Relaxed structures: PdCo8

Biaxial strain was applied to PdCo8 in the (001) plane. Positive strain is tensile. The atoms and the rest of the lattice relaxed, so that the only stress is the imposed one.

PdCo8 (I4/mmm), spin-polarized, relaxed in HSEsol (doubtful: the cells may be in different spin or electronic states, so their differences needn't come from the stated change):
{"group": "I4/mmm", "cell": {"a": 7.643, "c": 3.521}, "sites": [["Co", "8h", 0.1702, 0.1702, 0.5], ["Co", "8i", 0, 0.3371, 0], ["Pd", "2a", 0, 0, 0]]}

PdCo8 (I4/mmm), spin-polarized, relaxed in HSE06 (doubtful: it relaxed to a cell whose proportions differ from the given one's by over 8%):
{"group": "I4/mmm", "cell": {"a": 8.007, "c": 3.457}, "sites": [["Co", "8h", 0.1693, 0.1693, 0.5], ["Co", "8i", 0, 0.3332, 0], ["Pd", "2a", 0, 0, 0]]}

PdCo8 (I4/mmm), +1% biaxial strain in the (001) plane, spin-polarized, relaxed in r2SCAN:
{"group": "I4/mmm", "cell": {"a": 7.663, "c": 3.503}, "sites": [["Co", "8h", 0.1729, 0.1729, 0.5], ["Co", "8i", 0, 0.338, 0], ["Pd", "2a", 0, 0, 0]]}

PdCo8 (I4/mmm), +1% biaxial strain in the (001) plane, spin-polarized, relaxed in PBEsol:
{"group": "I4/mmm", "cell": {"a": 7.553, "c": 3.483}, "sites": [["Co", "8h", 0.1743, 0.1743, 0.5], ["Co", "8i", 0, 0.3392, 0], ["Pd", "2a", 0, 0, 0]]}

PdCo8 (I4/mmm), +1% biaxial strain in the (001) plane, spin-polarized, relaxed in r2SCAN+rVV10:
{"group": "I4/mmm", "cell": {"a": 7.631, "c": 3.493}, "sites": [["Co", "8h", 0.173, 0.173, 0.5], ["Co", "8i", 0, 0.3381, 0], ["Pd", "2a", 0, 0, 0]]}

PdCo8 (I4/mmm), +1% biaxial strain in the (001) plane, spin-polarized, relaxed in HSEsol (doubtful: the cells may be in different spin or electronic states, so their differences needn't come from the stated change):
{"group": "I4/mmm", "cell": {"a": 7.719, "c": 3.48}, "sites": [["Co", "8h", 0.1703, 0.1703, 0.5], ["Co", "8i", 0, 0.3366, 0], ["Pd", "2a", 0, 0, 0]]}

PdCo8 (I4/mmm), +1% biaxial strain in the (001) plane, spin-polarized, relaxed in HSE06 (doubtful: it relaxed to a cell whose proportions differ from the given one's by over 8%):
{"group": "I4/mmm", "cell": {"a": 8.081, "c": 3.413}, "sites": [["Co", "8h", 0.1694, 0.1694, 0.5], ["Co", "8i", 0, 0.3333, 0], ["Pd", "2a", 0, 0, 0]]}

PdCo8 (I4/mmm), +2% biaxial strain in the (001) plane, spin-polarized, relaxed in r2SCAN:
{"group": "I4/mmm", "cell": {"a": 7.739, "c": 3.459}, "sites": [["Co", "8h", 0.1731, 0.1731, 0.5], ["Co", "8i", 0, 0.3377, 0], ["Pd", "2a", 0, 0, 0]]}

PdCo8 (I4/mmm), +2% biaxial strain in the (001) plane, spin-polarized, relaxed in PBEsol:
{"group": "I4/mmm", "cell": {"a": 7.628, "c": 3.44}, "sites": [["Co", "8h", 0.1746, 0.1746, 0.5], ["Co", "8i", 0, 0.3389, 0], ["Pd", "2a", 0, 0, 0]]}

PdCo8 (I4/mmm), +2% biaxial strain in the (001) plane, spin-polarized, relaxed in r2SCAN+rVV10:
{"group": "I4/mmm", "cell": {"a": 7.706, "c": 3.449}, "sites": [["Co", "8h", 0.1732, 0.1732, 0.5], ["Co", "8i", 0, 0.3377, 0], ["Pd", "2a", 0, 0, 0]]}

PdCo8 (I4/mmm), +2% biaxial strain in the (001) plane, spin-polarized, relaxed in HSEsol (doubtful: the cells may be in different spin or electronic states, so their differences needn't come from the stated change):
{"group": "I4/mmm", "cell": {"a": 7.795, "c": 3.462}, "sites": [["Co", "8h", 0.1693, 0.1693, 0.5], ["Co", "8i", 0, 0.3331, 0], ["Pd", "2a", 0, 0, 0]]}

PdCo8 (I4/mmm), +2% biaxial strain in the (001) plane, spin-polarized, relaxed in HSE06 (doubtful: it relaxed to a cell whose proportions differ from the given one's by over 8%):
{"group": "I4/mmm", "cell": {"a": 8.161, "c": 3.362}, "sites": [["Co", "8h", 0.1696, 0.1696, 0.5], ["Co", "8i", 0, 0.3335, 0], ["Pd", "2a", 0, 0, 0]]}

PdCo8 (I4/mmm), +3% biaxial strain in the (001) plane, spin-polarized, relaxed in r2SCAN:
{"group": "I4/mmm", "cell": {"a": 7.814, "c": 3.413}, "sites": [["Co", "8h", 0.1733, 0.1733, 0.5], ["Co", "8i", 0, 0.3374, 0], ["Pd", "2a", 0, 0, 0]]}

PdCo8 (I4/mmm), +3% biaxial strain in the (001) plane, spin-polarized, relaxed in PBEsol:
{"group": "I4/mmm", "cell": {"a": 7.703, "c": 3.394}, "sites": [["Co", "8h", 0.1749, 0.1749, 0.5], ["Co", "8i", 0, 0.3384, 0], ["Pd", "2a", 0, 0, 0]]}

PdCo8 (I4/mmm), +3% biaxial strain in the (001) plane, spin-polarized, relaxed in r2SCAN+rVV10:
{"group": "I4/mmm", "cell": {"a": 7.782, "c": 3.403}, "sites": [["Co", "8h", 0.1733, 0.1733, 0.5], ["Co", "8i", 0, 0.3374, 0], ["Pd", "2a", 0, 0, 0]]}

PdCo8 (I4/mmm), +3% biaxial strain in the (001) plane, spin-polarized, relaxed in HSEsol (doubtful: the cells may be in different spin or electronic states, so their differences needn't come from the stated change):
{"group": "I4/mmm", "cell": {"a": 7.872, "c": 3.413}, "sites": [["Co", "8h", 0.1695, 0.1695, 0.5], ["Co", "8i", 0, 0.3332, 0], ["Pd", "2a", 0, 0, 0]]}

PdCo8 (I4/mmm), +3% biaxial strain in the (001) plane, spin-polarized, relaxed in HSE06 (doubtful: it relaxed to a cell whose proportions differ from the given one's by over 8%):
{"group": "I4/mmm", "cell": {"a": 8.241, "c": 3.104}, "sites": [["Co", "8h", 0.1737, 0.1737, 0.5], ["Co", "8i", 0, 0.3315, 0], ["Pd", "2a", 0, 0, 0]]}

PdCo8 (I4/mmm), +3% biaxial strain in the (001) plane, other dimensions held, spin-polarized, relaxed in r2SCAN:
{"group": "I4/mmm", "cell": {"a": 7.814, "c": 3.549}, "sites": [["Co", "8h", 0.1726, 0.1726, 0.5], ["Co", "8i", 0, 0.3378, 0], ["Pd", "2a", 0, 0, 0]]}

PdCo8 (I4/mmm), +3% biaxial strain in the (001) plane, other dimensions held, spin-polarized, relaxed in PBEsol:
{"group": "I4/mmm", "cell": {"a": 7.703, "c": 3.525}, "sites": [["Co", "8h", 0.1751, 0.1751, 0.5], ["Co", "8i", 0, 0.3396, 0], ["Pd", "2a", 0, 0, 0]]}

PdCo8 (I4/mmm), +3% biaxial strain in the (001) plane, other dimensions held, spin-polarized, relaxed in r2SCAN+rVV10:
{"group": "I4/mmm", "cell": {"a": 7.782, "c": 3.537}, "sites": [["Co", "8h", 0.1726, 0.1726, 0.5], ["Co", "8i", 0, 0.3378, 0], ["Pd", "2a", 0, 0, 0]]}

PdCo8 (I4/mmm), +3% biaxial strain in the (001) plane, other dimensions held, spin-polarized, relaxed in HSEsol (doubtful: the cells may be in different spin or electronic states, so their differences needn't come from the stated change):
{"group": "I4/mmm", "cell": {"a": 7.872, "c": 3.521}, "sites": [["Co", "8h", 0.1689, 0.1689, 0.5], ["Co", "8i", 0, 0.333, 0], ["Pd", "2a", 0, 0, 0]]}

PdCo8 (I4/mmm), +3% biaxial strain in the (001) plane, other dimensions held, spin-polarized, relaxed in HSE06 (doubtful: it relaxed to a cell whose proportions differ from the given one's by over 8%):
{"group": "I4/mmm", "cell": {"a": 8.241, "c": 3.461}, "sites": [["Co", "8h", 0.1687, 0.1687, 0.5], ["Co", "8i", 0, 0.3337, 0], ["Pd", "2a", 0, 0, 0]]}
